Relaxed structures: BaAuGe

One point defect at a time was put into BaAuGe: Ge vacancy; Au-on-Ge antisite; Ge interstitial. The perfect cell has 24 atoms. Its lattice was held, and the atoms relaxed.

A neutral Ge vacancy in BaAuGe (P63/mmc), 24-atom cell, relaxed in r2SCAN:
{"group": "P-6m2", "cell": {"a": 8.931, "c": 9.792}, "sites": [["Au", "1a", 0, 0, 0], ["Au", "1f", "2/3", "1/3", 0.5], ["Au", "3j", 0.5002, 0.0005, 0], ["Au", "3k", 0.1812, 0.3623, 0.5], ["Ba", "2h", "1/3", "2/3", 0.2373], ["Ba", "6n", 0.3348, 0.1674, 0.248], ["Ge", "1e", "2/3", "1/3", 0], ["Ge", "3j", 0.165, 0.33, 0], ["Ge", "3k", 0.5057, 0.0113, 0.5]]}

A neutral Ge vacancy in BaAuGe (P63/mmc), 24-atom cell, relaxed in PBEsol:
{"group": "P-6m2", "cell": {"a": 8.859, "c": 9.601}, "sites": [["Au", "1a", 0, 0, 0], ["Au", "1f", "2/3", "1/3", 0.5], ["Au", "3j", 0.5003, 0.0006, 0], ["Au", "3k", 0.1784, 0.3569, 0.5], ["Ba", "2h", "1/3", "2/3", 0.2395], ["Ba", "6n", 0.3333, 0.1667, 0.2496], ["Ge", "1e", "2/3", "1/3", 0], ["Ge", "3j", 0.1653, 0.3307, 0], ["Ge", "3k", 0.5048, 0.0097, 0.5]]}

A neutral Au-on-Ge antisite in BaAuGe (P63/mmc), 24-atom cell, relaxed in r2SCAN:
{"group": "P-6m2", "cell": {"a": 8.931, "c": 9.792}, "sites": [["Au", "1d", "1/3", "2/3", 0.5], ["Au", "1e", "2/3", "1/3", 0], ["Au", "1f", "2/3", "1/3", 0.5], ["Au", "3j", 0.1667, 0.3334, 0], ["Au", "3k", 0.3073, 0.1536, 0.5], ["Ba", "2g", 0, 0, 0.2402], ["Ba", "6n", 0.0004, 0.5002, 0.2493], ["Ge", "1c", "1/3", "2/3", 0], ["Ge", "3j", 0.3362, 0.1681, 0], ["Ge", "3k", 0.171, 0.3421, 0.5]]}

A neutral Au-on-Ge antisite in BaAuGe (P63/mmc), 24-atom cell, relaxed in PBEsol:
{"group": "P-6m2", "cell": {"a": 8.859, "c": 9.601}, "sites": [["Au", "1a", 0, 0, 0], ["Au", "1b", 0, 0, 0.5], ["Au", "1f", "2/3", "1/3", 0.5], ["Au", "3j", 0.5001, 0.0001, 0], ["Au", "3k", 0.1778, 0.3557, 0.5], ["Ba", "2h", "1/3", "2/3", 0.2422], ["Ba", "6n", 0.3326, 0.1663, 0.2508], ["Ge", "1e", "2/3", "1/3", 0], ["Ge", "3j", 0.1655, 0.3309, 0], ["Ge", "3k", 0.5038, 0.0077, 0.5]]}

A neutral Ge interstitial in BaAuGe (P63/mmc), 24-atom cell, relaxed in r2SCAN:
25
Lattice="8.9311 0 0 -4.4655 7.7345 0 0 0 9.7921" pbc="T T T"
Ba 2.545 4.035 0.055
Ba 6.408 4.035 0.055
Ba 4.476 7.38 0.055
Ba 0.011 7.728 0.131
Au 0.012 2.572 0.48
Ge 2.212 1.301 2.593
Ge 6.741 1.301 2.593
Ge 0.011 5.113 2.593
Au 4.476 2.575 2.663
Ge 4.476 5.15 2.728
Au -2.225 6.437 2.663
Au 2.247 6.437 2.664
Ge 0.011 2.572 2.953
Ba 0.01 7.729 5.061
Ba -2.23 3.865 5.183
Ba 2.251 3.865 5.183
Ba -4.454 7.72 5.183
Au 4.476 5.15 7.366
Ge 2.206 6.461 7.449
Au 2.248 1.28 7.516
Au 6.705 1.28 7.516
Ge 4.477 2.528 7.451
Au 0.011 5.155 7.516
Ge -2.184 6.461 7.451
Ge 0.011 2.572 7.72

A neutral Ge interstitial in BaAuGe (P63/mmc), 24-atom cell, relaxed in PBEsol:
25
Lattice="8.8591 0 0 -4.4295 7.6722 0 0 0 9.6007" pbc="T T T"
Ba 2.53 4.008 0.047
Ba 6.356 4.002 0.049
Ba 4.438 7.313 0.047
Ba 0.009 7.667 0.128
Au 0.018 2.547 0.584
Ge 2.176 1.301 2.457
Ge 6.701 1.299 2.459
Ge 0.01 5.056 2.459
Au 4.439 2.546 2.615
Au -2.2 6.391 2.615
Au 2.221 6.39 2.617
Ge 4.441 5.108 2.693
Ge 0.008 2.553 3.049
Ba 0.01 7.667 4.92
Ba -2.214 3.836 5.087
Ba 2.236 3.836 5.085
Ba -4.419 7.654 5.085
Au 4.441 5.108 7.208
Ge 4.44 2.503 7.273
Ge -2.162 6.411 7.273
Ge 2.183 6.412 7.271
Au 2.228 1.271 7.387
Au 6.653 1.271 7.387
Au 0.011 5.111 7.387
Ge 0.012 2.551 7.627
